Relaxed structures: WMo2S3Se3

In WMo2S3Se3, one Mo atom in 8 (next to 3 S and 3 Se) was replaced by V or Ta. All runs used one cell of 36 atoms, in which the atoms and the lattice relaxed.

WMo2S3Se3 (P3m1), relaxed in r2SCAN+D3(BJ):
{"group": "P3m1", "cell": {"a": 3.233, "c": 19.033}, "sites": [["Mo", "1a", 0, 0, 0.9899], ["Mo", "1b", "1/3", "2/3", 0.3366], ["S", "1b", "1/3", "2/3", 0.5892], ["S", "1b", "1/3", "2/3", 0.7509], ["S", "1c", "2/3", "1/3", 0.9101], ["Se", "1a", 0, 0, 0.2485], ["Se", "1a", 0, 0, 0.4249], ["Se", "1c", "2/3", "1/3", 0.0788], ["W", "1c", "2/3", "1/3", 0.67]]}

WMo2S3Se3 (P3m1), relaxed in rVV10:
{"group": "P3m1", "cell": {"a": 3.284, "c": 19.146}, "sites": [["Mo", "1a", 0, 0, 0.0108], ["Mo", "1b", "1/3", "2/3", 0.6631], ["S", "1b", "1/3", "2/3", 0.2482], ["S", "1b", "1/3", "2/3", 0.4113], ["S", "1c", "2/3", "1/3", 0.0912], ["Se", "1a", 0, 0, 0.5736], ["Se", "1a", 0, 0, 0.7524], ["Se", "1c", "2/3", "1/3", 0.9207], ["W", "1c", "2/3", "1/3", 0.3298]]}

WMo2S3Se3 (P3m1), relaxed in r2SCAN+rVV10:
{"group": "P3m1", "cell": {"a": 3.236, "c": 19.165}, "sites": [["Mo", "1a", 0, 0, 0.9899], ["Mo", "1b", "1/3", "2/3", 0.3367], ["S", "1b", "1/3", "2/3", 0.5896], ["S", "1b", "1/3", "2/3", 0.7504], ["S", "1c", "2/3", "1/3", 0.9105], ["Se", "1a", 0, 0, 0.249], ["Se", "1a", 0, 0, 0.4245], ["Se", "1c", "2/3", "1/3", 0.0783], ["W", "1c", "2/3", "1/3", 0.67]]}

WMo2S3Se3 (P3m1), relaxed in HSE06+D3(BJ):
{"group": "P3m1", "cell": {"a": 3.176, "c": 18.217}, "sites": [["Mo", "1a", 0, 0, 0.3363], ["Mo", "1c", "2/3", "1/3", 0.9904], ["S", "1a", 0, 0, 0.5852], ["S", "1a", 0, 0, 0.7543], ["S", "1b", "1/3", "2/3", 0.9073], ["Se", "1b", "1/3", "2/3", 0.0829], ["Se", "1c", "2/3", "1/3", 0.2446], ["Se", "1c", "2/3", "1/3", 0.4283], ["W", "1b", "1/3", "2/3", 0.6697]]}

V substituting for Mo (next to 3 S and 3 Se) in WMo2S3Se3 (P3m1), 1 in 8, relaxed in r2SCAN+D3(BJ):
{"group": "P3m1", "cell": {"a": 6.48, "c": 18.778}, "sites": [["Mo", "1c", "2/3", "1/3", 0.6639], ["Mo", "3d", 0.0005, 0.5002, 0.012], ["Mo", "3d", 0.1667, 0.3334, 0.6639], ["S", "1b", "1/3", "2/3", 0.0919], ["S", "1c", "2/3", "1/3", 0.2461], ["S", "1c", "2/3", "1/3", 0.4097], ["S", "3d", 0.1666, 0.3333, 0.2463], ["S", "3d", 0.1667, 0.3333, 0.4098], ["S", "3d", 0.3263, 0.1631, 0.0895], ["Se", "1a", 0, 0, 0.5747], ["Se", "1a", 0, 0, 0.7531], ["Se", "1b", "1/3", "2/3", 0.9222], ["Se", "3d", 0.3277, 0.1638, 0.9235], ["Se", "3d", 0.5, 0, 0.5747], ["Se", "3d", 0.5001, 0.0002, 0.7532], ["V", "1a", 0, 0, 0.012], ["W", "1b", "1/3", "2/3", 0.328], ["W", "3d", 0.3334, 0.1667, 0.328]]}

V substituting for Mo (next to 3 S and 3 Se) in WMo2S3Se3 (P3m1), 1 in 8, relaxed in rVV10:
{"group": "P3m1", "cell": {"a": 6.582, "c": 18.925}, "sites": [["Mo", "1c", "2/3", "1/3", 0.6635], ["Mo", "3d", 0.0004, 0.5002, 0.0125], ["Mo", "3d", 0.1667, 0.3334, 0.6635], ["S", "1b", "1/3", "2/3", 0.0927], ["S", "1c", "2/3", "1/3", 0.2458], ["S", "1c", "2/3", "1/3", 0.4105], ["S", "3d", 0.1666, 0.3332, 0.246], ["S", "3d", 0.1667, 0.3333, 0.4105], ["S", "3d", 0.3263, 0.1632, 0.0902], ["Se", "1a", 0, 0, 0.5732], ["Se", "1a", 0, 0, 0.7536], ["Se", "1b", "1/3", "2/3", 0.9215], ["Se", "3d", 0.3278, 0.1639, 0.9228], ["Se", "3d", 0.5, 0, 0.5732], ["Se", "3d", 0.5001, 0.0001, 0.7538], ["V", "1a", 0, 0, 0.0125], ["W", "1b", "1/3", "2/3", 0.3283], ["W", "3d", 0.3334, 0.1667, 0.3283]]}

V substituting for Mo (next to 3 S and 3 Se) in WMo2S3Se3 (P3m1), 1 in 8, relaxed in r2SCAN+rVV10:
{"group": "P3m1", "cell": {"a": 6.488, "c": 18.898}, "sites": [["Mo", "1c", "2/3", "1/3", 0.6638], ["Mo", "3d", 0.0005, 0.5002, 0.0121], ["Mo", "3d", 0.1667, 0.3334, 0.6638], ["S", "1b", "1/3", "2/3", 0.0916], ["S", "1c", "2/3", "1/3", 0.2465], ["S", "1c", "2/3", "1/3", 0.4093], ["S", "3d", 0.1666, 0.3333, 0.2467], ["S", "3d", 0.1667, 0.3333, 0.4093], ["S", "3d", 0.3263, 0.1632, 0.0892], ["Se", "1a", 0, 0, 0.5751], ["Se", "1a", 0, 0, 0.7525], ["Se", "1b", "1/3", "2/3", 0.9227], ["Se", "3d", 0.3277, 0.1639, 0.924], ["Se", "3d", 0.5, 0, 0.5751], ["Se", "3d", 0.5001, 0.0001, 0.7526], ["V", "1a", 0, 0, 0.0121], ["W", "1b", "1/3", "2/3", 0.328], ["W", "3d", 0.3334, 0.1667, 0.328]]}

V substituting for Mo (next to 3 S and 3 Se) in WMo2S3Se3 (P3m1), 1 in 8, relaxed in HSE06+D3(BJ):
{"group": "P3m1", "cell": {"a": 6.364, "c": 17.966}, "sites": [["Mo", "1c", "2/3", "1/3", 0.664], ["Mo", "3d", 0.0009, 0.5004, 0.0114], ["Mo", "3d", 0.1667, 0.3334, 0.664], ["S", "1b", "1/3", "2/3", 0.0946], ["S", "1c", "2/3", "1/3", 0.2429], ["S", "1c", "2/3", "1/3", 0.4142], ["S", "3d", 0.1666, 0.3332, 0.2432], ["S", "3d", 0.1666, 0.3333, 0.4142], ["S", "3d", 0.3253, 0.1627, 0.092], ["Se", "1a", 0, 0, 0.5711], ["Se", "1a", 0, 0, 0.7568], ["Se", "1b", "1/3", "2/3", 0.9178], ["Se", "3d", 0, 0.5, 0.571], ["Se", "3d", 0.3271, 0.1636, 0.9193], ["Se", "3d", 0.5001, 0.0003, 0.757], ["V", "1a", 0, 0, 0.0113], ["W", "1b", "1/3", "2/3", 0.3287], ["W", "3d", 0.3334, 0.1667, 0.3287]]}

Ta substituting for Mo (next to 3 S and 3 Se) in WMo2S3Se3 (P3m1), 1 in 8, relaxed in r2SCAN+D3(BJ):
{"group": "P3m1", "cell": {"a": 6.505, "c": 18.804}, "sites": [["Mo", "1c", "2/3", "1/3", 0.6635], ["Mo", "3d", 0.1667, 0.3334, 0.6635], ["Mo", "3d", 0.5003, 0.0005, 0.0113], ["S", "1b", "1/3", "2/3", 0.0904], ["S", "1c", "2/3", "1/3", 0.2475], ["S", "1c", "2/3", "1/3", 0.4103], ["S", "3d", 0.1666, 0.3333, 0.2474], ["S", "3d", 0.1667, 0.3334, 0.4102], ["S", "3d", 0.3372, 0.1686, 0.0916], ["Se", "1a", 0, 0, 0.5746], ["Se", "1a", 0, 0, 0.7523], ["Se", "1b", "1/3", "2/3", 0.9221], ["Se", "3d", 0.0001, 0.5, 0.7523], ["Se", "3d", 0.3366, 0.1683, 0.921], ["Se", "3d", 0.5, 0, 0.5746], ["Ta", "1a", 0, 0, 0.0122], ["W", "1b", "1/3", "2/3", 0.3288], ["W", "3d", 0.3334, 0.1667, 0.3288]]}

Ta substituting for Mo (next to 3 S and 3 Se) in WMo2S3Se3 (P3m1), 1 in 8, relaxed in rVV10:
{"group": "P3m1", "cell": {"a": 6.607, "c": 18.947}, "sites": [["Mo", "1c", "2/3", "1/3", 0.6631], ["Mo", "3d", 0.1667, 0.3334, 0.663], ["Mo", "3d", 0.5002, 0.0005, 0.0118], ["S", "1b", "1/3", "2/3", 0.0913], ["S", "1c", "2/3", "1/3", 0.2471], ["S", "1c", "2/3", "1/3", 0.411], ["S", "3d", 0.1666, 0.3333, 0.247], ["S", "3d", 0.1667, 0.3334, 0.4109], ["S", "3d", 0.3371, 0.1686, 0.0925], ["Se", "1a", 0, 0, 0.5731], ["Se", "1a", 0, 0, 0.7529], ["Se", "1b", "1/3", "2/3", 0.9215], ["Se", "3d", 0.0001, 0.5, 0.7529], ["Se", "3d", 0.3364, 0.1682, 0.9204], ["Se", "3d", 0.5, 0.0001, 0.5731], ["Ta", "1a", 0, 0, 0.0128], ["W", "1b", "1/3", "2/3", 0.329], ["W", "3d", 0.3334, 0.1667, 0.329]]}

Ta substituting for Mo (next to 3 S and 3 Se) in WMo2S3Se3 (P3m1), 1 in 8, relaxed in r2SCAN+rVV10:
{"group": "P3m1", "cell": {"a": 6.512, "c": 18.917}, "sites": [["Mo", "1c", "2/3", "1/3", 0.6635], ["Mo", "3d", 0.1667, 0.3334, 0.6634], ["Mo", "3d", 0.5003, 0.0005, 0.0114], ["S", "1b", "1/3", "2/3", 0.0902], ["S", "1c", "2/3", "1/3", 0.2478], ["S", "1c", "2/3", "1/3", 0.4098], ["S", "3d", 0.1666, 0.3333, 0.2477], ["S", "3d", 0.1667, 0.3334, 0.4097], ["S", "3d", 0.3372, 0.1686, 0.0913], ["Se", "1a", 0, 0, 0.575], ["Se", "1a", 0, 0, 0.7519], ["Se", "1b", "1/3", "2/3", 0.9227], ["Se", "3d", 0, 0.5, 0.7519], ["Se", "3d", 0.3365, 0.1683, 0.9215], ["Se", "3d", 0.5, 0, 0.575], ["Ta", "1a", 0, 0, 0.0123], ["W", "1b", "1/3", "2/3", 0.3287], ["W", "3d", 0.3334, 0.1667, 0.3287]]}

Ta substituting for Mo (next to 3 S and 3 Se) in WMo2S3Se3 (P3m1), 1 in 8, relaxed in HSE06+D3(BJ):
{"group": "P3m1", "cell": {"a": 6.392, "c": 17.993}, "sites": [["Mo", "1c", "2/3", "1/3", 0.6637], ["Mo", "3d", 0.1667, 0.3334, 0.6636], ["Mo", "3d", 0.5003, 0.0006, 0.0106], ["S", "1b", "1/3", "2/3", 0.0928], ["S", "1c", "2/3", "1/3", 0.2446], ["S", "1c", "2/3", "1/3", 0.4148], ["S", "3d", 0.1666, 0.3332, 0.2444], ["S", "3d", 0.1667, 0.3334, 0.4147], ["S", "3d", 0.3382, 0.1691, 0.0945], ["Se", "1a", 0, 0, 0.571], ["Se", "1a", 0, 0, 0.7561], ["Se", "1b", "1/3", "2/3", 0.9178], ["Se", "3d", 0.0002, 0.5001, 0.7561], ["Se", "3d", 0.3373, 0.1687, 0.9163], ["Se", "3d", 0.5, 0.0001, 0.5711], ["Ta", "1a", 0, 0, 0.0114], ["W", "1b", "1/3", "2/3", 0.3295], ["W", "3d", 0.3334, 0.1667, 0.3296]]}
